Relaxed structures: HfMoSe5

Hydrostatic pressure was applied to HfMoSe5. The atoms and the lattice relaxed at each pressure.

HfMoSe5 (I4mm), at 1 GPa, relaxed in PBEsol (VASP):
{"group": "I4mm", "cell": {"a": 6.705, "c": 12.025}, "sites": [["Hf", "2a", 0, 0, 0.8059], ["Mo", "2a", 0, 0, 0.201], ["Se", "2a", 0, 0, 0.0081], ["Se", "8c", 0.2465, 0.2465, 0.2463]]}

HfMoSe5 (I4mm), at 2 GPa, relaxed in PBEsol (VASP):
{"group": "I4mm", "cell": {"a": 6.719, "c": 11.679}, "sites": [["Hf", "2a", 0, 0, 0.8001], ["Mo", "2a", 0, 0, 0.2036], ["Se", "2a", 0, 0, 0.0067], ["Se", "8c", 0.2457, 0.2457, 0.2474]]}

HfMoSe5 (I4mm), at 3 GPa, relaxed in PBEsol (VASP):
{"group": "I4mm", "cell": {"a": 6.78, "c": 11.02}, "sites": [["Hf", "2a", 0, 0, 0.7856], ["Mo", "2a", 0, 0, 0.2094], ["Se", "2a", 0, 0, 0.0033], ["Se", "8c", 0.2443, 0.2443, 0.2504]]}
